IrRu2NiGe2 (P-4m2)

This crystal was derived from IrPd2NiGe2 (P-4m2; itself made from PdNiGe by substitution) by replacing Pd by Ru.

The geometry is from PBE (VASP, 500 eV cutoff) under symmetry constraints. Values from the machine-learned potential SevenNet-l3i5 follow a separate relaxation.

Computing times, on virtual CPUs of a shared server
Method | k-points | One run
PBE (VASP) | 10×10×6 | 2.1 min on 1 CPU
SevenNet-l3i5 | n/a | under 1 s on 1 CPU
One run is the wall time to compute the 6-atom cell from scratch, at fixed geometry with those k-points, plus any analysis of its bands, orbitals and charges, which differs between methods.

The density of states is a broadened average over interpolated bands, and can be 20% or more from the value at the Fermi level itself. The properties listed below are for a state with no moment on Ni.

The crystal is tetragonal (P-4m2). Its primitive cell in extended XYZ format, in Å:
6
Lattice="3.7023 0 0 0 3.7023 0 0 0 6.2367" pbc="T T T"
Ni 0 0 0
Ge 1.851 0 1.71
Ge 0 1.851 4.526
Ru 1.851 0 4.125
Ru 0 1.851 2.111
Ir 1.851 1.851 0

At 0 K, SevenNet-l3i5 finds almost no stiffness against one strain.

Property | Method and value
Formation energy (eV/atom) | PBE gives −0.029, SevenNet-l3i5 gives −0.150
Volume per atom (Å³) | PBE gives 14.25, SevenNet-l3i5 gives 14.12
Density of states at E_F (states/eV per atom) | PBE gives 1.27

It has no band gap in PBE, and the states at the Fermi level are mainly Ru d.